Computed properties of ScHf3C2Te2 (P-6m2)

This crystal was modelled from ScHf3C2S2 (P3m1) by replacing S by Te, then rearranging the Sc and Hf atoms into a pattern of space group P-6m2.

Method
VASP relaxed the cell in r2SCAN, with PBE PAW potentials (C, Sc_sv, Te, Hf_pv), a 520 eV cutoff, Gaussian smearing of 0.1 eV. That geometry also served for the hybrid HSE06 (VASP). A copy was also relaxed with PBEsol (VASP).

Computing times, on virtual CPUs of a shared Intel Xeon server
Method | k-points | One run
r2SCAN (VASP) | 10×10×1 | not given
r2SCAN (GPAW) | 10×10×1 | 3.6 min on 8 CPUs
PBEsol (VASP) | 10×10×1 | not given
rMS-RPBEl (VASP) | 10×10×1 | not given
MS2 (GPAW) | 10×10×1 | 5.9 min on 4 CPUs
HSE06 (VASP) | 10×10×1 | not given
One run is the wall time to compute the 16-atom cell from scratch, at fixed geometry with those k-points, plus any analysis of its bands, orbitals and charges, which differs between methods. HSE06 (VASP) takes its exact exchange from every second k-point along each axis.

The formation energy's elemental references include diamond-cubic C. HSE06 tends to make a metal's bands too wide and its moments too large, so a GGA is often nearer to measurement. The density of states is a broadened average over interpolated bands, and can be 20% or more from the value at the Fermi level itself.

Structure
{"space_group": "P-6m2 (No. 187)", "abc_angstrom": [3.525, 3.525, 26.265], "angles": [90, 90, 120], "sites": [["C", "2h", 0.3333, 0.6667, 0.1245], ["C", "2h", 0.3333, 0.6667, 0.3772], ["Te", "1e", 0.6667, 0.3333, 0], ["Te", "1f", 0.6667, 0.3333, 0.5], ["Te", "2g", 0, 0, 0.2476], ["Sc", "2i", 0.6667, 0.3333, 0.3297], ["Hf", "2i", 0.6667, 0.3333, 0.1684], ["Hf", "2g", 0, 0, 0.0808], ["Hf", "2g", 0, 0, 0.4186]]}

Properties
Method | Formation energy (eV/atom) | Volume per atom (Å³) | Density of states within 0.4 eV of E_F (states/eV per atom)
r2SCAN | −1.012 | 17.67 | 0.30
HSE06 | n/a | n/a | 0.25
PBEsol | −0.944 | 17.17 | 0.32

It has no band gap in r2SCAN, and the states at the Fermi level are mainly Hf d and Sc d. It has none in HSE06 either.

Stability
At 0 K, the machine-learned potential PET-MAD-S 1.6 finds no imaginary vibration in a supercell of 64 atoms.